Relaxed structures: TaMo5

In TaMo5, a fraction x of the Ta atoms was replaced by Nb. Every composition used one cell of 12 atoms with 2 of these sites, and the atoms and the lattice relaxed.

TaMo5 (C2/m), relaxed in r2SCAN (our DFT code):
{"group": "C2/m", "cell": {"a": 7.769, "b": 4.487, "c": 5.496, "beta": 90.04}, "sites": [["Mo", "2c", 0, 0, 0.5], ["Mo", "4i", 0.1667, 0.5, 0.6681], ["Mo", "4i", 0.1667, 0.5, 0.1704], ["Ta", "2a", 0, 0, 0]]}

TaMo5 (C2/m), relaxed in PBEsol (our DFT code):
{"group": "C2/m", "cell": {"a": 7.717, "b": 4.457, "c": 5.459, "beta": 90.04}, "sites": [["Mo", "2c", 0, 0, 0.5], ["Mo", "4i", 0.1667, 0.5, 0.6675], ["Mo", "4i", 0.1667, 0.5, 0.1702], ["Ta", "2a", 0, 0, 0]]}

TaMo5 (C2/m), relaxed in SOGGA (VASP):
{"group": "C2/m", "cell": {"a": 7.702, "b": 4.449, "c": 5.45, "beta": 90.04}, "sites": [["Mo", "2c", 0, 0, 0.5], ["Mo", "4i", 0.1667, 0.5, 0.6675], ["Mo", "4i", 0.1667, 0.5, 0.1703], ["Ta", "2a", 0, 0, 0]]}

TaMo5 (C2/m), relaxed in r2SCAN+SOC (our DFT code):
{"group": "C2/m", "cell": {"a": 7.769, "b": 4.486, "c": 5.497, "beta": 90.03}, "sites": [["Mo", "2c", 0, 0, 0.5], ["Mo", "4i", 0.1667, 0.5, 0.6681], ["Mo", "4i", 0.1667, 0.5, 0.1704], ["Ta", "2a", 0, 0, 0]]}

TaMo5 (C2/m), relaxed in HSE06 (our DFT code):
{"group": "C2/m", "cell": {"a": 7.737, "b": 4.461, "c": 5.485, "beta": 90.05}, "sites": [["Mo", "2c", 0, 0, 0.5], ["Mo", "4i", 0.1667, 0.5, 0.6683], ["Mo", "4i", 0.1668, 0.5, 0.1709], ["Ta", "2a", 0, 0, 0]]}

TaNbMo10 (C2/m), relaxed in r2SCAN (our DFT code):
{"group": "C2/m", "cell": {"a": 13.453, "b": 4.488, "c": 7.77, "beta": 125.24}, "sites": [["Mo", "4i", 0.085, 0.5, 0.9186], ["Mo", "4i", 0.0851, 0, 0.418], ["Mo", "4i", 0.1663, 0, 0.8324], ["Mo", "4i", 0.1664, 0.5, 0.3336], ["Mo", "4i", 0.2498, 0, 0.2497], ["Nb", "2a", 0, 0, 0], ["Ta", "2d", 0, 0.5, 0.5]]}

TaNbMo10 (C2/m), relaxed in PBEsol (our DFT code):
{"group": "C2/m", "cell": {"a": 13.362, "b": 4.457, "c": 7.716, "beta": 125.23}, "sites": [["Mo", "4i", 0.0848, 0.5, 0.9186], ["Mo", "4i", 0.085, 0, 0.4179], ["Mo", "4i", 0.1665, 0.5, 0.3337], ["Mo", "4i", 0.1665, 0, 0.8327], ["Mo", "4i", 0.2498, 0, 0.2497], ["Nb", "2a", 0, 0, 0], ["Ta", "2d", 0, 0.5, 0.5]]}

TaNbMo10 (C2/m), relaxed in SOGGA (VASP):
{"group": "C2/m", "cell": {"a": 13.337, "b": 4.448, "c": 7.7, "beta": 125.22}, "sites": [["Mo", "4i", 0.0848, 0.5, 0.9186], ["Mo", "4i", 0.085, 0, 0.4178], ["Mo", "4i", 0.1665, 0, 0.8327], ["Mo", "4i", 0.1665, 0.5, 0.3336], ["Mo", "4i", 0.2497, 0, 0.2496], ["Nb", "2a", 0, 0, 0], ["Ta", "2d", 0, 0.5, 0.5]]}

TaNbMo10 (C2/m), relaxed in r2SCAN+SOC (our DFT code):
{"group": "C2/m", "cell": {"a": 13.455, "b": 4.488, "c": 7.77, "beta": 125.24}, "sites": [["Mo", "4i", 0.085, 0.5, 0.9186], ["Mo", "4i", 0.0851, 0, 0.4181], ["Mo", "4i", 0.1663, 0, 0.8323], ["Mo", "4i", 0.1664, 0.5, 0.3336], ["Mo", "4i", 0.2499, 0, 0.2498], ["Nb", "2a", 0, 0, 0], ["Ta", "2d", 0, 0.5, 0.5]]}

TaNbMo10 (C2/m), relaxed in HSE06 (our DFT code):
{"group": "C2/m", "cell": {"a": 13.409, "b": 4.461, "c": 7.733, "beta": 125.17}, "sites": [["Mo", "4i", 0.0851, 0.5, 0.9189], ["Mo", "4i", 0.0853, 0, 0.4179], ["Mo", "4i", 0.1662, 0.5, 0.3334], ["Mo", "4i", 0.1662, 0, 0.8323], ["Mo", "4i", 0.2497, 0, 0.2496], ["Nb", "2a", 0, 0, 0], ["Ta", "2d", 0, 0.5, 0.5]]}

NbMo5 (C2/m), relaxed in r2SCAN (our DFT code):
{"group": "C2/m", "cell": {"a": 7.77, "b": 4.489, "c": 5.493, "beta": 90.03}, "sites": [["Mo", "2c", 0, 0, 0.5], ["Mo", "4i", 0.1667, 0.5, 0.6666], ["Mo", "4i", 0.1667, 0.5, 0.1697], ["Nb", "2a", 0, 0, 0]]}

NbMo5 (C2/m), relaxed in PBEsol (our DFT code):
{"group": "C2/m", "cell": {"a": 7.715, "b": 4.457, "c": 5.456, "beta": 90.04}, "sites": [["Mo", "2c", 0, 0, 0.5], ["Mo", "4i", 0.1667, 0.5, 0.6664], ["Mo", "4i", 0.1667, 0.5, 0.1693], ["Nb", "2a", 0, 0, 0]]}

NbMo5 (C2/m), relaxed in r2SCAN+SOC (our DFT code):
{"group": "C2/m", "cell": {"a": 7.771, "b": 4.489, "c": 5.493, "beta": 90.03}, "sites": [["Mo", "2c", 0, 0, 0.5], ["Mo", "4i", 0.1667, 0.5, 0.6665], ["Mo", "4i", 0.1667, 0.5, 0.1697], ["Nb", "2a", 0, 0, 0]]}

NbMo5 (C2/m), relaxed in HSE06 (our DFT code):
{"group": "C2/m", "cell": {"a": 7.731, "b": 4.462, "c": 5.474, "beta": 90.05}, "sites": [["Mo", "2c", 0, 0, 0.5], ["Mo", "4i", 0.1667, 0.5, 0.6669], ["Mo", "4i", 0.1667, 0.5, 0.1699], ["Nb", "2a", 0, 0, 0]]}
